Relaxed structures: Zr2MnCu

In Zr2MnCu, one Mn atom in 8 was replaced by Ti or Re. All runs used one cell of 32 atoms, in which the atoms and the lattice relaxed.

Zr2MnCu (P4/mmm), relaxed in PBEsol:
{"group": "P4/mmm", "cell": {"a": 3.18, "c": 6.4}, "sites": [["Cu", "1d", 0.5, 0.5, 0.5], ["Mn", "1c", 0.5, 0.5, 0], ["Zr", "2g", 0, 0, 0.2379]]}

Zr2MnCu (P4/mmm), relaxed in HSE06:
{"group": "P4/mmm", "cell": {"a": 3.209, "c": 6.559}, "sites": [["Cu", "1d", 0.5, 0.5, 0.5], ["Mn", "1c", 0.5, 0.5, 0], ["Zr", "2g", 0, 0, 0.2329]]}

Ti substituting for Mn in Zr2MnCu (P4/mmm), 1 in 8, spin-polarized, relaxed in PBEsol:
{"group": "I4/mmm", "cell": {"a": 9.045, "c": 12.835}, "sites": [["Cu", "4d", 0, 0.5, 0.25], ["Cu", "4e", 0, 0, 0.2401], ["Cu", "8f", 0.25, 0.25, 0.25], ["Mn", "2b", 0, 0, 0.5], ["Mn", "4c", 0, 0.5, 0], ["Mn", "8h", 0.2486, 0.2486, 0], ["Ti", "2a", 0, 0, 0], ["Zr", "16n", 0, 0.2462, 0.3813], ["Zr", "16n", 0, 0.2594, 0.1211]]}

Ti substituting for Mn in Zr2MnCu (P4/mmm), 1 in 8, spin-polarized, relaxed in r2SCAN (doubtful):
{"group": "I4/mmm", "cell": {"a": 9.179, "c": 12.863}, "sites": [["Cu", "4d", 0, 0.5, 0.25], ["Cu", "4e", 0, 0, 0.2419], ["Cu", "8f", 0.25, 0.25, 0.25], ["Mn", "2b", 0, 0, 0.5], ["Mn", "4c", 0, 0.5, 0], ["Mn", "8h", 0.2497, 0.2497, 0], ["Ti", "2a", 0, 0, 0], ["Zr", "16n", 0, 0.2471, 0.3813], ["Zr", "16n", 0, 0.2596, 0.1215]]}

Re substituting for Mn in Zr2MnCu (P4/mmm), 1 in 8, relaxed in PBEsol:
{"group": "I4/mmm", "cell": {"a": 9.043, "c": 12.775}, "sites": [["Cu", "4d", 0, 0.5, 0.25], ["Cu", "4e", 0, 0, 0.2463], ["Cu", "8f", 0.25, 0.25, 0.25], ["Mn", "2b", 0, 0, 0.5], ["Mn", "4c", 0, 0.5, 0], ["Mn", "8h", 0.2488, 0.2488, 0.5], ["Re", "2a", 0, 0, 0], ["Zr", "16n", 0, 0.2482, 0.381], ["Zr", "16n", 0, 0.2544, 0.1202]]}

Re substituting for Mn in Zr2MnCu (P4/mmm), 1 in 8, relaxed in r2SCAN:
{"group": "I4/mmm", "cell": {"a": 9.157, "c": 12.837}, "sites": [["Cu", "4d", 0, 0.5, 0.25], ["Cu", "4e", 0, 0, 0.2479], ["Cu", "8f", 0.25, 0.25, 0.25], ["Mn", "2b", 0, 0, 0.5], ["Mn", "4c", 0, 0.5, 0], ["Mn", "8h", 0.249, 0.249, 0.5], ["Re", "2a", 0, 0, 0], ["Zr", "16n", 0, 0.2486, 0.381], ["Zr", "16n", 0, 0.2539, 0.1203]]}

Re substituting for Mn in Zr2MnCu (P4/mmm), 1 in 8, relaxed in HSE06:
{"group": "I4/mmm", "cell": {"a": 9.137, "c": 13.033}, "sites": [["Cu", "4d", 0, 0.5, 0.25], ["Cu", "4e", 0, 0, 0.2495], ["Cu", "8f", 0.25, 0.25, 0.25], ["Mn", "2b", 0, 0, 0.5], ["Mn", "4c", 0, 0.5, 0], ["Mn", "8h", 0.2491, 0.2491, 0.5], ["Re", "2a", 0, 0, 0], ["Zr", "16n", 0, 0.2491, 0.3833], ["Zr", "16n", 0, 0.2535, 0.1182]]}
